Relaxed structures: SrCaTe2

Films of SrCaTe2 with (110) faces were cut to different thicknesses. Each has the bulk's composition, and bare surfaces. Indices refer to the conventional cell of the ordered crystal (P4/mmm). On the cubic axes of the simpler crystal in which Ca and Sr aren't told apart, (110) is of the type {100}. The in-plane lattice was held at the bulk's, and all atoms relaxed.

SrCaTe2 (P4/mmm), relaxed in PBEsol+D3(BJ) (SIESTA):
{"group": "P4/mmm", "cell": {"a": 4.515, "c": 6.383}, "sites": [["Ca", "1d", 0.5, 0.5, 0.5], ["Sr", "1a", 0, 0, 0], ["Te", "1b", 0, 0, 0.5], ["Te", "1c", 0.5, 0.5, 0]]}

The (110) surface of SrCaTe2 (P4/mmm), 9.7 Å film, relaxed in r2SCAN (our DFT code):
12
Lattice="6.5538 0 0 0 6.5556 0 0 0 19.4619" pbc="T T F"
Te 0 0 6.331
Sr 0 3.278 6.478
Te 3.277 3.278 6.497
Ca 3.277 0 6.633
Sr 0 0 9.731
Te 3.277 0 9.731
Te 0 3.278 9.731
Ca 3.277 3.278 9.731
Ca 3.277 0 12.829
Sr 0 3.278 12.984
Te 3.277 3.278 12.965
Te 0 0 13.131

The (110) surface of SrCaTe2 (P4/mmm), 9.7 Å film, relaxed in PBEsol (our DFT code):
12
Lattice="6.4601 0 0 0 6.4623 0 0 0 19.4619" pbc="T T F"
Te 0 0 6.381
Sr 0 3.231 6.523
Te 3.23 3.231 6.542
Ca 3.23 0 6.671
Sr 0 0 9.731
Te 3.23 0 9.731
Te 0 3.231 9.731
Ca 3.23 3.231 9.731
Ca 3.23 0 12.791
Sr 0 3.231 12.939
Te 3.23 3.231 12.92
Te 0 0 13.081

The (110) surface of SrCaTe2 (P4/mmm), 9.7 Å film, relaxed in PBEsol+D3(BJ) (SIESTA):
12
Lattice="6.3828 0 0 0 6.3849 0 0 0 19.4619" pbc="T T F"
Te 0 0 6.402
Sr 0 3.192 6.534
Te 3.191 3.192 6.566
Ca 3.191 0 6.681
Sr 0 0 9.731
Te 3.191 0 9.731
Te 0 3.192 9.731
Ca 3.191 3.192 9.731
Ca 3.191 0 12.781
Sr 0 3.192 12.928
Te 3.191 3.192 12.896
Te 0 0 13.06

The (110) surface of SrCaTe2 (P4/mmm), 12.9 Å film, relaxed in r2SCAN (our DFT code):
16
Lattice="6.5538 0 0 0 6.5556 0 0 0 22.6928" pbc="T T F"
Te 0 0 6.281
Sr 0 3.278 6.462
Te 3.277 3.278 6.476
Ca 3.277 0 6.657
Sr 0 0 9.648
Te 0 3.278 9.724
Ca 3.277 3.278 9.677
Te 3.277 0 9.773
Te 3.277 3.278 12.92
Te 0 0 12.969
Ca 3.277 0 13.016
Sr 0 3.278 13.045
Ca 3.277 3.278 16.036
Sr 0 0 16.231
Te 3.277 0 16.217
Te 0 3.278 16.411

The (110) surface of SrCaTe2 (P4/mmm), 12.9 Å film, relaxed in PBEsol (our DFT code):
16
Lattice="6.4601 0 0 0 6.4623 0 0 0 22.6928" pbc="T T F"
Te 0 0 6.348
Sr 0 3.231 6.53
Te 3.23 3.231 6.543
Ca 3.23 0 6.72
Sr 0 0 9.669
Te 0 3.231 9.75
Ca 3.23 3.231 9.703
Te 3.23 0 9.801
Te 0 0 12.943
Te 3.23 3.231 12.892
Ca 3.23 0 12.99
Sr 0 3.231 13.024
Ca 3.23 3.231 15.973
Te 3.23 0 16.149
Sr 0 0 16.163
Te 0 3.231 16.345

The (110) surface of SrCaTe2 (P4/mmm), 12.9 Å film, relaxed in PBEsol+D3(BJ) (SIESTA):
16
Lattice="6.3828 0 0 0 6.3849 0 0 0 22.6928" pbc="T T F"
Te 0 0 6.38
Sr 0 3.192 6.565
Te 3.191 3.192 6.582
Ca 3.191 0 6.753
Sr 0 0 9.674
Ca 3.191 3.192 9.717
Te 3.191 0 9.823
Te 0 3.192 9.772
Te 0 0 12.921
Te 3.191 3.192 12.87
Ca 3.191 0 12.976
Sr 0 3.192 13.019
Ca 3.191 3.192 15.94
Sr 0 0 16.128
Te 3.191 0 16.111
Te 0 3.192 16.313

The (110) surface of SrCaTe2 (P4/mmm), 16.2 Å film, relaxed in r2SCAN (our DFT code):
20
Lattice="6.5538 0 0 0 6.5556 0 0 0 25.9238" pbc="T T F"
Te 0 0 6.258
Sr 0 3.278 6.423
Te 3.277 3.278 6.473
Ca 3.277 0 6.636
Sr 0 0 9.63
Te 0 3.278 9.676
Ca 3.277 3.278 9.689
Te 3.277 0 9.751
Te 0 0 12.962
Ca 3.277 0 12.962
Sr 0 3.278 12.962
Te 3.277 3.278 12.962
Te 3.277 0 16.173
Te 0 3.278 16.248
Ca 3.277 3.278 16.234
Sr 0 0 16.294
Ca 3.277 0 19.288
Sr 0 3.278 19.501
Te 3.277 3.278 19.451
Te 0 0 19.666

The (110) surface of SrCaTe2 (P4/mmm), 16.2 Å film, relaxed in PBEsol (our DFT code):
20
Lattice="6.4601 0 0 0 6.4623 0 0 0 25.9238" pbc="T T F"
Te 0 0 6.349
Sr 0 3.231 6.512
Te 3.23 3.231 6.569
Ca 3.23 0 6.723
Sr 0 0 9.676
Te 0 3.231 9.721
Ca 3.23 3.231 9.742
Te 3.23 0 9.802
Te 0 0 12.962
Ca 3.23 0 12.962
Sr 0 3.231 12.962
Te 3.23 3.231 12.962
Te 3.23 0 16.122
Sr 0 0 16.248
Te 0 3.231 16.202
Ca 3.23 3.231 16.182
Ca 3.23 0 19.201
Sr 0 3.231 19.412
Te 3.23 3.231 19.355
Te 0 0 19.574

The (110) surface of SrCaTe2 (P4/mmm), 16.2 Å film, relaxed in PBEsol+D3(BJ) (SIESTA):
20
Lattice="6.3828 0 0 0 6.3849 0 0 0 25.9238" pbc="T T F"
Te 0 0 6.402
Sr 0 3.192 6.556
Te 3.191 3.192 6.631
Ca 3.191 0 6.775
Sr 0 0 9.704
Te 3.191 0 9.841
Te 0 3.192 9.753
Ca 3.191 3.192 9.781
Te 0 0 12.962
Ca 3.191 0 12.962
Sr 0 3.192 12.962
Te 3.191 3.192 12.962
Te 3.191 0 16.083
Ca 3.191 3.192 16.143
Sr 0 0 16.219
Te 0 3.192 16.17
Ca 3.191 0 19.149
Te 3.191 3.192 19.293
Sr 0 3.192 19.368
Te 0 0 19.522

The (110) surface of SrCaTe2 (P4/mmm), 19.4 Å film, relaxed in r2SCAN (our DFT code):
24
Lattice="6.5538 0 0 0 6.5556 0 0 0 29.1547" pbc="T T F"
Te 0 0 6.23
Sr 0 3.278 6.401
Te 3.277 3.278 6.455
Ca 3.277 0 6.623
Sr 0 0 9.597
Te 3.277 0 9.742
Te 0 3.278 9.655
Ca 3.277 3.278 9.669
Te 0 0 12.916
Sr 0 3.278 12.944
Te 3.277 3.278 12.942
Ca 3.277 0 12.975
Sr 0 0 16.211
Te 3.277 0 16.213
Te 0 3.278 16.239
Ca 3.277 3.278 16.18
Te 3.277 3.278 19.413
Te 0 0 19.5
Ca 3.277 0 19.486
Sr 0 3.278 19.558
Ca 3.277 3.278 22.532
Te 3.277 0 22.699
Sr 0 0 22.754
Te 0 3.278 22.925

The (110) surface of SrCaTe2 (P4/mmm), 19.4 Å film, relaxed in PBEsol (our DFT code):
24
Lattice="6.4601 0 0 0 6.4623 0 0 0 29.1547" pbc="T T F"
Te 0 0 6.342
Sr 0 3.231 6.512
Te 3.23 3.231 6.574
Ca 3.23 0 6.734
Sr 0 0 9.664
Te 0 3.231 9.724
Ca 3.23 3.231 9.744
Te 3.23 0 9.818
Te 0 0 12.935
Ca 3.23 0 13
Sr 0 3.231 12.968
Te 3.23 3.231 12.964
Sr 0 0 16.187
Te 3.23 0 16.19
Te 0 3.231 16.219
Ca 3.23 3.231 16.155
Te 3.23 3.231 19.336
Te 0 0 19.43
Ca 3.23 0 19.411
Sr 0 3.231 19.491
Ca 3.23 3.231 22.421
Sr 0 0 22.643
Te 3.23 0 22.581
Te 0 3.231 22.813

The (110) surface of SrCaTe2 (P4/mmm), 19.4 Å film, relaxed in PBEsol+D3(BJ) (SIESTA):
24
Lattice="6.3828 0 0 0 6.3849 0 0 0 29.1547" pbc="T T F"
Te 0 0 6.409
Sr 0 3.192 6.578
Te 3.191 3.192 6.658
Ca 3.191 0 6.81
Sr 0 0 9.705
Te 0 3.192 9.777
Ca 3.191 3.192 9.804
Te 3.191 0 9.883
Te 0 0 12.948
Ca 3.191 0 13.026
Sr 0 3.192 12.99
Te 3.191 3.192 12.982
Ca 3.191 3.192 16.129
Sr 0 0 16.165
Te 3.191 0 16.172
Te 0 3.192 16.206
Te 3.191 3.192 19.272
Te 0 0 19.377
Ca 3.191 0 19.351
Sr 0 3.192 19.45
Ca 3.191 3.192 22.344
Te 3.191 0 22.497
Sr 0 0 22.577
Te 0 3.192 22.746
